Tetragonal Mg4PdAl from first principles

The starting structure is a calculated one from the Alexandria database (agm005932205).

How was it computed?
We optimised the atoms and lattice with plane-wave r2SCAN in our DFT code, keeping the symmetry. For comparison we relaxed it with PBEsol (our DFT code), the machine-learned potential MACE-MPA-0 and MS-B86bl (VASP).

Computing times, on virtual CPUs of a shared AMD EPYC server
Method | k-points | One run
r2SCAN (our DFT code) | 9×9×9 | 60 s on 1 CPU
r2SCAN (VASP) | 9×9×9 | not given
PBEsol (our DFT code) | 9×9×9 | 34 s on 1 CPU
r2SCAN+rVV10 (VASP) | 9×9×9 | not given
MS-B86bl (VASP) | 9×9×9 | not given
HSE06 (our DFT code) | 9×9×9 | 48 s on 8 CPUs
MACE-MPA-0 | n/a | under 1 s on 1 CPU
One run is the wall time to compute the 6-atom cell from scratch, at fixed geometry with those k-points, plus any analysis of its bands, orbitals and charges, which differs between methods.

MS-B86bl is a meta-GGA “made simple”, meant for molecules on metals. The density of states is a broadened average over interpolated bands, and can be 20% or more from the value at the Fermi level itself.

Where are the atoms?
data_Mg4PdAl
_symmetry_space_group_name_H-M 'I422'
_symmetry_Int_Tables_number 97
_cell_length_a 6.725
_cell_length_b 6.725
_cell_length_c 5.185
_cell_angle_alpha 90
_cell_angle_beta 90
_cell_angle_gamma 90
loop_
_atom_site_label
_atom_site_fract_x
_atom_site_fract_y
_atom_site_fract_z
Mg1 0.1619 0.3381 0.25
Al1 0 0 0.5
Pd1 0 0 0

What does the calculation predict?
Property | r2SCAN | PBEsol | MACE-MPA-0 | MS-B86bl
Formation energy (eV/atom) | −0.305 | −0.298 | −0.312 | −0.313
Volume per atom (Å³) | 19.54 | 19.42 | 19.82 | 20.03
Bulk modulus (GPa) | n/a | 61 | 57 | n/a
Density of states at E_F (states/eV per atom) | 0.30 | 0.32 | n/a | 0.32
Highest phonon at Γ (cm⁻¹) | n/a | 331 | 305 | n/a

It has no band gap in r2SCAN. It has none in HSE06 either.

What is known of its stability?
At 0 K, PBEsol finds no imaginary vibration at the zone centre.